Relaxed structures: BaCaGa4O8

One point defect at a time was put into BaCaGa4O8: Ga vacancy; H interstitial. The perfect cell has 28 atoms. Its lattice was held, and the atoms relaxed.

A neutral Ga vacancy in BaCaGa4O8 (Imm2), 28-atom cell, spin-polarized, relaxed in PBEsol (VASP):
27
Lattice="4.0969 -4.579 2.5804 -4.0969 -4.579 2.5804 -4.0969 -4.579 -7.7411" pbc="T T T"
Ga -1.743 -6.111 -5.336
Ba -0.024 -9.145 -5.062
O -2.544 -4.547 -4.772
O -5.786 -7.653 -4.644
O -2.447 -7.66 -4.615
Ga -2.392 -10.685 -2.803
Ga -5.785 -7.603 -2.794
Ga -2.375 -7.604 -2.737
O -1.695 -5.97 -2.259
O -1.53 -9.163 -2.237
O -4.106 -10.78 -2.117
O -4.094 -7.591 -2.085
O -1.61 -3.021 -2.073
Ca -4.098 -9.157 -0.358
Ga 1.742 -6.068 -0.202
Ga -1.709 -3.096 -0.227
Ba 0.06 -9.09 0.102
O -2.723 -4.539 0.291
O -2.399 -10.627 0.534
O -0.004 -3.025 0.462
O -2.319 -7.915 0.558
O 0.071 -6.312 0.586
Ca -0.029 -4.597 2.206
Ga -2.371 -7.573 2.357
O -1.578 -9.111 3.044
O 1.673 -6.106 3.08
O -1.729 -6.036 3.127

A neutral H interstitial in BaCaGa4O8 (Imm2), 28-atom cell, relaxed in PBEsol (VASP):
29
Lattice="4.0969 -4.579 2.5804 -4.0969 -4.579 2.5804 -4.0969 -4.579 -7.7411" pbc="T T T"
Ga -1.633 -6.115 -5.312
Ba 0.059 -9.079 -4.961
O -2.579 -4.596 -4.881
O -5.709 -7.653 -4.614
O -2.418 -7.657 -4.641
Ga -2.371 -7.631 -2.783
Ga -2.388 -10.68 -2.653
Ga -5.732 -7.648 -2.748
Ba -4.054 -4.542 -2.652
O -1.415 -9.166 -2.348
O -1.677 -3.117 -2.066
O -4.045 -7.72 -2.029
O -1.74 -6.047 -2.041
O -4.067 -10.822 -1.903
Ca -4.062 -9.187 -0.229
Ga -1.71 -6.127 -0.184
Ga 1.777 -6.094 -0.195
Ga -1.674 -3.065 -0.225
O 0.037 -6.178 0.429
O -2.271 -10.621 0.526
O 0.022 -2.638 0.455
O -2.349 -7.709 0.558
O -2.355 -4.572 0.596
O 2.416 -4.564 0.621
Ca 0.005 -4.379 2.064
Ga -2.31 -7.588 2.408
H 0.282 -6.494 3.139
O 1.311 -6.279 3.187
O -1.266 -6.217 3.166
